Relaxed structures: TiAl

The amount of B in TiAl was varied, by putting it in place of one Al atom in cells of 32, 16 and 8 atoms. In each cell the atoms and the lattice relaxed.

TiAl (P4/mmm), relaxed in revPBE (GPAW):
{"group": "P4/mmm", "cell": {"a": 2.841, "c": 4.087}, "sites": [["Al", "1a", 0, 0, 0], ["Ti", "1d", 0.5, 0.5, 0.5]]}

B substituting for Al in TiAl (P4/mmm), 6.25% B, relaxed in r2SCAN (VASP):
{"group": "I4/mmm", "cell": {"a": 11.212, "c": 8.003}, "sites": [["Al", "2b", 0, 0, 0.5], ["Al", "4c", 0, 0.5, 0], ["Al", "8h", 0.245, 0.245, 0.5], ["Al", "8i", 0, 0.2548, 0], ["Al", "8j", 0, 0.2453, 0.5], ["B", "2a", 0, 0, 0], ["Ti", "16k", 0.1264, 0.3736, 0.25], ["Ti", "16m", 0.1209, 0.1209, 0.2316]]}

B substituting for Al in TiAl (P4/mmm), 6.25% B, relaxed in PBE (Quantum ESPRESSO):
{"group": "I4/mmm", "cell": {"a": 11.256, "c": 8.008}, "sites": [["Al", "2b", 0, 0, 0.5], ["Al", "4c", 0, 0.5, 0], ["Al", "8h", 0.2448, 0.2448, 0.5], ["Al", "8i", 0, 0.2552, 0], ["Al", "8j", 0, 0.245, 0.5], ["B", "2a", 0, 0, 0], ["Ti", "16k", 0.1266, 0.3734, 0.25], ["Ti", "16m", 0.1205, 0.1205, 0.2303]]}

B substituting for Al in TiAl (P4/mmm), 12.5% B, relaxed in r2SCAN (VASP):
{"group": "I4/mmm", "cell": {"a": 7.928, "c": 7.835}, "sites": [["Al", "2b", 0, 0, 0.5], ["Al", "4c", 0, 0.5, 0], ["Al", "8h", 0.2379, 0.2379, 0.5], ["B", "2a", 0, 0, 0], ["Ti", "16n", 0, 0.2431, 0.2298]]}

B substituting for Al in TiAl (P4/mmm), 12.5% B, relaxed in PBE (Quantum ESPRESSO):
{"group": "I4/mmm", "cell": {"a": 7.962, "c": 7.827}, "sites": [["Al", "2b", 0, 0, 0.5], ["Al", "4c", 0, 0.5, 0], ["Al", "8h", 0.2372, 0.2372, 0.5], ["B", "2a", 0, 0, 0], ["Ti", "16n", 0, 0.2425, 0.2285]]}

B substituting for Al in TiAl (P4/mmm), 25% B, relaxed in r2SCAN (VASP):
{"group": "I4/mmm", "cell": {"a": 5.477, "c": 7.853}, "sites": [["Al", "2b", 0, 0, 0.5], ["Al", "4c", 0, 0.5, 0], ["B", "2a", 0, 0, 0], ["Ti", "8f", 0.25, 0.25, 0.25]]}

B substituting for Al in TiAl (P4/mmm), 25% B, relaxed in PBE (Quantum ESPRESSO):
{"group": "I4/mmm", "cell": {"a": 5.492, "c": 7.859}, "sites": [["Al", "2b", 0, 0, 0.5], ["Al", "4c", 0, 0.5, 0], ["B", "2a", 0, 0, 0], ["Ti", "8f", 0.25, 0.25, 0.25]]}

B substituting for Al in TiAl (P4/mmm), 25% B, relaxed in revPBE (GPAW):
{"group": "I4/mmm", "cell": {"a": 5.525, "c": 7.901}, "sites": [["Al", "2b", 0, 0, 0.5], ["Al", "4c", 0, 0.5, 0], ["B", "2a", 0, 0, 0], ["Ti", "8f", 0.25, 0.25, 0.25]]}
